Relaxed structures: Ag5Al4

One point defect at a time was put into Ag5Al4: Al vacancy; Ag vacancy (next to 6 Ag and 6 Al); C interstitial. The perfect cell has 27 atoms. Its lattice was held, and the atoms relaxed.

Ag5Al4 (I4/mmm), relaxed in r2SCAN+D3(BJ):
{"group": "I4/mmm", "cell": {"a": 8.659, "c": 3.852}, "sites": [["Ag", "2a", 0, 0, 0], ["Ag", "8i", 0, 0.3252, 0], ["Al", "8h", 0.1654, 0.1654, 0.5]]}

A neutral Al vacancy in Ag5Al4 (I4/mmm), 27-atom cell, relaxed in r2SCAN:
{"group": "Fmm2", "cell": {"a": 11.65, "b": 12.332, "c": 12.332}, "sites": [["Ag", "4a", 0, 0, 0.0001], ["Ag", "8c", 0, 0.1629, 0.1621], ["Ag", "8c", 0, 0.1677, 0.8423], ["Ag", "8d", 0.1677, 0, 0.4984], ["Ag", "16e", 0.1632, 0.1607, 0.6633], ["Ag", "16e", 0.168, 0.1613, 0.3359], ["Al", "4a", 0, 0, 0.3363], ["Al", "8c", 0, 0.1621, 0.5038], ["Al", "8d", 0.1573, 0, 0.8278], ["Al", "8d", 0.1719, 0, 0.1661], ["Al", "16e", 0.1687, 0.1665, 0.0001]]}

A neutral Al vacancy in Ag5Al4 (I4/mmm), 27-atom cell, relaxed in PBEsol:
{"group": "Fmm2", "cell": {"a": 11.533, "b": 12.291, "c": 12.291}, "sites": [["Ag", "4a", 0, 0, 0.0001], ["Ag", "8c", 0, 0.1632, 0.1629], ["Ag", "8c", 0, 0.1697, 0.8422], ["Ag", "8d", 0.1707, 0, 0.4985], ["Ag", "16e", 0.1638, 0.1614, 0.6634], ["Ag", "16e", 0.1686, 0.1608, 0.3361], ["Al", "4a", 0, 0, 0.3366], ["Al", "8c", 0, 0.1584, 0.5058], ["Al", "8d", 0.1531, 0, 0.8244], ["Al", "8d", 0.1709, 0, 0.1664], ["Al", "16e", 0.1676, 0.1667, 0]]}

A neutral Al vacancy in Ag5Al4 (I4/mmm), 27-atom cell, relaxed in r2SCAN+D3(BJ):
{"group": "Fmm2", "cell": {"a": 11.555, "b": 12.246, "c": 12.246}, "sites": [["Ag", "4a", 0, 0, 0], ["Ag", "8c", 0, 0.1628, 0.1623], ["Ag", "8c", 0, 0.1679, 0.842], ["Ag", "8d", 0.1676, 0, 0.4987], ["Ag", "16e", 0.163, 0.1607, 0.6633], ["Ag", "16e", 0.1682, 0.1612, 0.336], ["Al", "4a", 0, 0, 0.3362], ["Al", "8c", 0, 0.1617, 0.5039], ["Al", "8d", 0.1566, 0, 0.8273], ["Al", "8d", 0.1717, 0, 0.1662], ["Al", "16e", 0.1685, 0.1665, 0.0002]]}

A neutral Ag vacancy (next to 6 Ag and 6 Al) in Ag5Al4 (I4/mmm), 27-atom cell, relaxed in r2SCAN:
{"group": "Imm2", "cell": {"a": 8.72, "b": 11.65, "c": 8.72}, "sites": [["Ag", "2a", 0, 0, 0.3189], ["Ag", "2a", 0, 0, 0.9886], ["Ag", "4c", 0.1754, 0.5, 0.4994], ["Ag", "4d", 0, 0.3283, 0.3296], ["Ag", "4d", 0, 0.3324, 0.6756], ["Ag", "4d", 0, 0.3335, 0.0014], ["Ag", "8e", 0.1732, 0.1619, 0.5044], ["Al", "4c", 0.1631, 0.5, 0.1685], ["Al", "4c", 0.1674, 0.5, 0.8363], ["Al", "8e", 0.1622, 0.1629, 0.8306], ["Al", "8e", 0.1661, 0.1669, 0.1642]]}

A neutral Ag vacancy (next to 6 Ag and 6 Al) in Ag5Al4 (I4/mmm), 27-atom cell, relaxed in PBEsol:
{"group": "Imm2", "cell": {"a": 8.691, "b": 11.533, "c": 8.691}, "sites": [["Ag", "2a", 0, 0, 0.3195], ["Ag", "2a", 0, 0, 0.9904], ["Ag", "4c", 0.1746, 0.5, 0.4992], ["Ag", "4d", 0, 0.3279, 0.3304], ["Ag", "4d", 0, 0.3325, 0.6746], ["Ag", "4d", 0, 0.3333, 0.0012], ["Ag", "8e", 0.1722, 0.1611, 0.5048], ["Al", "4c", 0.1624, 0.5, 0.1683], ["Al", "4c", 0.1669, 0.5, 0.8363], ["Al", "8e", 0.162, 0.1626, 0.8304], ["Al", "8e", 0.1661, 0.1672, 0.1638]]}

A neutral Ag vacancy (next to 6 Ag and 6 Al) in Ag5Al4 (I4/mmm), 27-atom cell, relaxed in r2SCAN+D3(BJ):
{"group": "Imm2", "cell": {"a": 8.659, "b": 11.555, "c": 8.659}, "sites": [["Ag", "2b", 0, 0.5, 0.3189], ["Ag", "2b", 0, 0.5, 0.9885], ["Ag", "4c", 0.1752, 0, 0.4992], ["Ag", "4d", 0, 0.167, 0.0013], ["Ag", "4d", 0, 0.1675, 0.6755], ["Ag", "4d", 0, 0.1719, 0.3296], ["Ag", "8e", 0.1726, 0.3389, 0.505], ["Al", "4c", 0.163, 0, 0.1684], ["Al", "4c", 0.1671, 0, 0.8363], ["Al", "8e", 0.1622, 0.3373, 0.8304], ["Al", "8e", 0.1664, 0.3332, 0.1642]]}

A neutral C interstitial in Ag5Al4 (I4/mmm), 27-atom cell, relaxed in r2SCAN:
{"group": "I4/mmm", "cell": {"a": 8.72, "c": 11.65}, "sites": [["Ag", "2b", 0, 0, 0.5], ["Ag", "4e", 0, 0, 0.2041], ["Ag", "8j", 0, 0.3277, 0.5], ["Ag", "16n", 0, 0.3269, 0.1678], ["Al", "8h", 0.1635, 0.1635, 0], ["Al", "16m", 0.1733, 0.1733, 0.3382], ["C", "2a", 0, 0, 0]]}

A neutral C interstitial in Ag5Al4 (I4/mmm), 27-atom cell, relaxed in PBEsol:
{"group": "I4/mmm", "cell": {"a": 8.691, "c": 11.533}, "sites": [["Ag", "2b", 0, 0, 0.5], ["Ag", "4e", 0, 0, 0.201], ["Ag", "8j", 0, 0.3279, 0.5], ["Ag", "16n", 0, 0.3278, 0.1676], ["Al", "8h", 0.1641, 0.1641, 0], ["Al", "16m", 0.1721, 0.1721, 0.3376], ["C", "2a", 0, 0, 0]]}

A neutral C interstitial in Ag5Al4 (I4/mmm), 27-atom cell, relaxed in r2SCAN+D3(BJ):
{"group": "I4/mmm", "cell": {"a": 8.659, "c": 11.555}, "sites": [["Ag", "2b", 0, 0, 0.5], ["Ag", "4e", 0, 0, 0.2037], ["Ag", "8j", 0, 0.3278, 0.5], ["Ag", "16n", 0, 0.3268, 0.1678], ["Al", "8h", 0.1639, 0.1639, 0], ["Al", "16m", 0.1731, 0.1731, 0.3382], ["C", "2a", 0, 0, 0]]}
